Hexagonal TaMoRu3Pt3 from first principles

The starting structure is that of TaMoCo6 (P-6m2), with Co replaced by equal parts of Ru and Pt in one ordered arrangement.

Method
The geometry is from r2SCAN (our DFT code, 500 eV cutoff) under symmetry constraints. Values from PBEsol (our DFT code) follow a separate relaxation.

Computing times, on virtual CPUs of a shared AMD EPYC server
Method | k-points | One run
r2SCAN (our DFT code) | 9×9×9 | 90 s on 1 CPU
PBEsol (our DFT code) | 9×9×9 | 58 s on 1 CPU
r2SCAN+D3(BJ) (our DFT code) | 9×9×9 | 67 s on 1 CPU
OFR2 (VASP) | 9×9×9 | not given
HSE06 (our DFT code) | 7×7×7 | 72 s on 8 CPUs
PBEsol+DMFT (w2dynamics) | 10×10×10 | not given
One run is the wall time to compute the 8-atom cell from scratch, at fixed geometry with those k-points, plus any analysis of its bands, orbitals and charges, which differs between methods. DMFT's k-points and times are for primitive cells, which can have fewer atoms, and one run covers its bands and all the iterations of its loop.

The resistivity is only the part that phonons cause in a perfect, ordered crystal, by the Boltzmann equation with harmonic phonons and no thermal expansion. In tests, half of 74 compounds measured 1.1 to 2 times r2SCAN's value, or 1.2 to 2.1 times PBEsol's, in part from their defects. A quarter measured more, carbides often several times as much, and a few about a third less than was computed. Spin-orbit coupling is left out, and can matter with Pt or Ta: in tests with Ta, W, Re, Ir and Pt, leaving it out put the resistivity 4 to 36% low. The mean over directions is the inverse of the mean conductivity, and is near a polycrystal's value.

Structure
data_TaMoRu3Pt3
_symmetry_space_group_name_H-M 'P-6m2'
_symmetry_Int_Tables_number 187
_cell_length_a 5.549
_cell_length_b 5.549
_cell_length_c 4.415
_cell_angle_alpha 90
_cell_angle_beta 90
_cell_angle_gamma 120
loop_
_atom_site_label
_atom_site_fract_x
_atom_site_fract_y
_atom_site_fract_z
Mo1 0.6667 0.3333 0
Ru1 0.5001 0.0002 0.5
Ta1 0 0 0.5
Pt1 0.1692 0.3384 0

Properties
Property | Method and value
Formation energy (eV/atom) | r2SCAN gives −0.371, PBEsol gives −0.363
Volume per atom (Å³) | r2SCAN gives 14.72, PBEsol gives 14.51
Resistivity from phonons at 300 K (mean over directions), in μΩ cm | r2SCAN gives 22.6, PBEsol gives 20.4
Bulk modulus (GPa) | PBEsol gives 313

It has no band gap in r2SCAN, and the states at the Fermi level are mainly Ru d and Pt d. It has none in HSE06 either. Dynamical mean-field theory (PBEsol+DMFT in w2dynamics; U = 3.2 eV and J = 0.53 eV on Mo d; U = 4.7 eV and J = 0.62 eV on Ru d) describes the paramagnet at 600 K. Such results depend on U and J. The paramagnet is a Fermi liquid. It has a mass enhancement of 1.1 and no large unscreened d moment.

Stability
At 0 K, r2SCAN finds no imaginary vibration in a supercell of 96 atoms.